Crystal record: Ni7Au2 (P-31m)

The starting structure is a guess, made by putting other elements into a known structure and scaling its cell.

We optimised the atoms and lattice with plane-wave PBEsol in VASP, keeping the symmetry. We then ran r2SCAN (Quantum ESPRESSO) on the result. For comparison we relaxed it with the machine-learned potential MACE-MPA-0 and GAM (VASP).

Computing times, on virtual CPUs of a shared AMD EPYC server
Method | k-points | One run
PBEsol (VASP) | 9×9×6 | not given
GAM (VASP) | 9×9×6 | not given
r2SCAN (Quantum ESPRESSO) | 9×9×6 | 20 min on 16 CPUs
MACE-MPA-0 | n/a | under 1 s on 1 CPU
PBEsol+DMFT (w2dynamics) | 10×10×6 | not given
One run is the wall time to compute the 9-atom cell from scratch, at fixed geometry with those k-points, plus any analysis of its bands, orbitals and charges, which differs between methods. DMFT's k-points and times are for primitive cells, which can have fewer atoms, and one run covers its bands and all the iterations of its loop.

GAM is a nonseparable gradient functional of the Minnesota family, made for molecules, including those with transition metals. The density of states is a broadened average over interpolated bands, and can be 20% or more from the value at the Fermi level itself. The spins were started parallel, and another order may lie lower.

The crystal is trigonal (P-31m). Its primitive cell in extended XYZ format, in Å:
9
Lattice="4.4972 0 0 -2.2486 3.8947 0 0 0 6.1879" pbc="T T T"
Ni 0 0 0
Ni 1.468 0 2.149
Ni 3.029 0 4.039
Ni -0.734 1.271 2.149
Ni -1.515 2.623 4.039
Ni 1.515 2.623 2.149
Ni 0.734 1.271 4.039
Au 0 2.596 0
Au 2.249 1.298 0

At 0 K, MACE-MPA-0 finds no imaginary vibration in a supercell of 72 atoms. In PBEsol it is unstable against its elements.

Property | PBEsol | MACE-MPA-0 | r2SCAN | GAM
Formation energy (eV/atom) | 0.130 | 0.141 | n/a | 0.157
Spin moment per atom (μB) | 0.43 | n/a | 0.52 | 0.51
Volume per atom (Å³) | 12.04 | 12.67 | n/a | 12.98
Bulk modulus (GPa) | n/a | 173 | n/a | n/a
Density of states at E_F (states/eV per atom) | 1.71 | n/a | 1.39 | 1.92

It has no band gap in PBEsol, and the states at the Fermi level are mainly Ni d. Dynamical mean-field theory (PBEsol+DMFT in w2dynamics; U = 8.5 eV and J = 0.93 eV on Ni d) describes the paramagnet at 600 K. Such results depend on U and J. The paramagnet is a Fermi liquid. It has a mass enhancement of 2.6 and no large unscreened d moment.

A sample of this composition has been made, with a cell that fits Fm-3m (Dierner, 2020).